Computed properties of Ag8Cu (P-3m1)

The starting structure is a calculated one from the Open Quantum Materials Database.

How was it computed?
r2SCAN: meta-GGA DFT (VASP), gave the structure
PBEsol: plane-wave DFT (Quantum ESPRESSO), relaxed for itself
SevenNet-l3i5: machine-learned potential, relaxed for itself
SG4: plane-wave DFT (VASP), relaxed for itself

Computing times, on virtual CPUs of a shared Intel Xeon server
Method | k-points | One run
r2SCAN (VASP) | 14×14×2 | not given
r2SCAN (GPAW) | 14×14×2 | 3.2 min on 8 CPUs
PBEsol (Quantum ESPRESSO) | 14×14×2 | not given
SG4 (VASP) | 14×14×2 | not given
LAK (VASP) | 14×14×2 | not given
HSE06 (VASP) | 14×14×2 | not given
HSEsol (VASP) | 14×14×2 | not given
SevenNet-l3i5 | n/a | under 1 s on 1 CPU
One run is the wall time to compute the 9-atom cell from scratch, at fixed geometry with those k-points, plus any analysis of its bands, orbitals and charges, which differs between methods. HSE06 (VASP) takes its exact exchange from every second k-point along each axis. HSEsol (VASP) takes its exact exchange from every second k-point along each axis.

SG4 is a GGA for solids, built on the semiclassical atom's expansion to fourth order. The density of states is a broadened average over interpolated bands, and can be 20% or more from the value at the Fermi level itself.

What does the calculation predict?
Property | Method and value
Formation energy (eV/atom) | r2SCAN gives 0.036, PBEsol gives 0.033, SevenNet-l3i5 gives 0.031, SG4 gives 0.032
Volume per atom (Å³) | r2SCAN gives 16.72, PBEsol gives 16.14, SevenNet-l3i5 gives 17.45, SG4 gives 16.13
Bulk modulus (GPa) | SevenNet-l3i5 gives 96
Density of states at E_F (states/eV per atom) | r2SCAN gives 0.26, PBEsol gives 0.27, SG4 gives 0.27

It has no band gap in r2SCAN, and the states at the Fermi level are mainly Ag p, Ag d and Ag s. It has none in HSE06 or HSEsol either.

What is known of its stability?
At 0 K, SevenNet-l3i5 finds no imaginary vibration in a supercell of 36 atoms. In r2SCAN it is unstable against its elements.

Where are the atoms?
The crystal is trigonal, P-3m1 (No. 164), with a = 2.889 Å, c = 20.813 Å. Its sites are Cu 1a (0, 0, 0); Ag 2c (0, 0, 0.3292), 2d (1/3, 2/3, 0.1008), 2d (1/3, 2/3, 0.4430), 2d (2/3, 1/3, 0.2153).